Crystal record: Nb6GaCo (Pm-3)

Nb6GaCo was derived from Nb3Rh (Pm-3n) by replacing 50% of the Rh by Co in an ordered pattern, then replacing Rh by Ga.

VASP relaxed the cell in r2SCAN, with PBE PAW potentials (Co, Ga_d, Nb_sv), a 450 eV cutoff, Gaussian smearing of 0.1 eV. That geometry also served for PBEsol+SOC (VASP). A copy was also relaxed with PBEsol (GPAW).

Computing times, on virtual CPUs of a shared Intel Xeon server
Method | k-points | One run
r2SCAN (VASP) | 8×8×8 | not given
PBEsol (GPAW) | 8×8×8 | 3.1 min on 8 CPUs
PBEsol+SOC (VASP) | 8×8×8 | not given
SCAN (VASP) | 8×8×8 | not given
PBEsol+DMFT (w2dynamics) | 10×10×10 | not given
One run is the wall time to compute the 8-atom cell from scratch, at fixed geometry with those k-points, plus any analysis of its bands, orbitals and charges, which differs between methods. DMFT's k-points and times are for primitive cells, which can have fewer atoms, and one run covers its bands and all the iterations of its loop.

r2SCAN tends to overstate a metal's moments. Optical values are for the mean permittivity over polarisations, from direct transitions, broadened by 0.1 eV or more, and lack excitons, local fields and phonons. They have a k-mesh of their own (12×12×12), which can leave them a few per cent off. Free electrons have Gaussian fillings of 0.2 eV here, and an assumed damping of 0.1 eV. In tests on known metals, the reflectance of orange or red light was typically 5 points off, but up to 30 in coloured ones such as copper and gold. In tests on known crystals, the index and extinction at 193 nm were typically 0.1 off, and at times 0.6. The density of states is a broadened average over interpolated bands, and can be 20% or more from the value at the Fermi level itself. Bulk Nb6GaCo was computed with parallel spins. At its relaxed geometry under PBEsol, one antiparallel start ends within 15 meV per magnetic atom, so the true order is left open. That test may not hold for r2SCAN, which finds much larger moments.

The crystal is cubic (Pm-3). Its primitive cell in fractional coordinates:
a, b, c = 5.109, 5.109, 5.109 Å; α, β, γ = 90°, 90°, 90°
Nb 0.2436 0 0.5
Nb 0.7564 0 0.5
Nb 0.5 0.7564 0
Nb 0.5 0.2436 0
Nb 0 0.5 0.7564
Nb 0 0.5 0.2436
Co 0 0 0
Ga 0.5 0.5 0.5

Property | r2SCAN | PBEsol | PBEsol+SOC
Formation energy (eV/atom) | −0.136 | −0.147 | n/a
Spin moment per atom (μB) | 0.17 | 0.05 | 0.08
Volume per atom (Å³) | 16.67 | 16.24 | n/a
Reflectance at 589 nm (%) | 66.8 | 65.4 | n/a
Refractive index at 589 nm | 2.97 | 2.83 | n/a
Extinction coefficient at 193 nm | 2.83 | 2.77 | n/a
Density of states at E_F (states/eV per atom) | 0.93 | 1.23 | 1.21

It has no band gap in r2SCAN, and the states at the Fermi level are mainly Nb d. Dynamical mean-field theory (PBEsol+DMFT in w2dynamics; U = 7.3 eV and J = 0.88 eV on Co d; U = 3 eV and J = 0.48 eV on Nb d) describes the paramagnet at 600 K. Such results depend on U and J. The paramagnet is a Fermi liquid. It has a mass enhancement of 1.2 and no large unscreened d moment.